Relaxed structures: Sr2Nb2O7

In Sr2Nb2O7, a fraction x of the Nb atoms was replaced by Ta. Every composition used one cell of 11 atoms with 2 of these sites, and the atoms and the lattice relaxed.

Sr2Nb2O7 (C2/m), relaxed in r2SCAN-L (VASP):
{"group": "C2/m", "cell": {"a": 6.991, "b": 10.267, "c": 5.601, "beta": 102.13}, "sites": [["Nb", "4i", 0.248, 0, 0.3981], ["O", "2c", 0, 0, 0.5], ["O", "4i", 0.0707, 0.5, 0.2984], ["O", "8j", 0.2289, 0.1503, 0.2163], ["Sr", "4g", 0, 0.312, 0]]}

Sr2TaNbO7 (Cm), relaxed in PBEsol (our DFT code):
{"group": "Cm", "cell": {"a": 6.822, "b": 10.281, "c": 5.635, "beta": 101.95}, "sites": [["Nb", "2a", 0.2509, 0.5, 0.6067], ["O", "2a", 0.0006, 0, 0.4972], ["O", "2a", 0.0628, 0.5, 0.3023], ["O", "2a", 0.4321, 0, 0.7023], ["O", "4b", 0.2243, 0.1509, 0.2117], ["O", "4b", 0.2761, 0.3512, 0.7878], ["Sr", "4b", 0.4995, 0.186, 0.0001], ["Ta", "2a", 0.2537, 0, 0.3925]]}

Sr2TaNbO7 (Cm), relaxed in r2SCAN-L (VASP):
{"group": "Cm", "cell": {"a": 6.898, "b": 10.327, "c": 5.648, "beta": 102.03}, "sites": [["Nb", "2a", 0.2528, 0.5, 0.6044], ["O", "2a", 0.0005, 0, 0.4958], ["O", "2a", 0.0632, 0.5, 0.3031], ["O", "2a", 0.4298, 0, 0.7037], ["O", "4b", 0.2257, 0.1515, 0.2139], ["O", "4b", 0.2751, 0.3513, 0.7855], ["Sr", "4b", 0.4995, 0.1868, 0], ["Ta", "2a", 0.2532, 0, 0.3942]]}
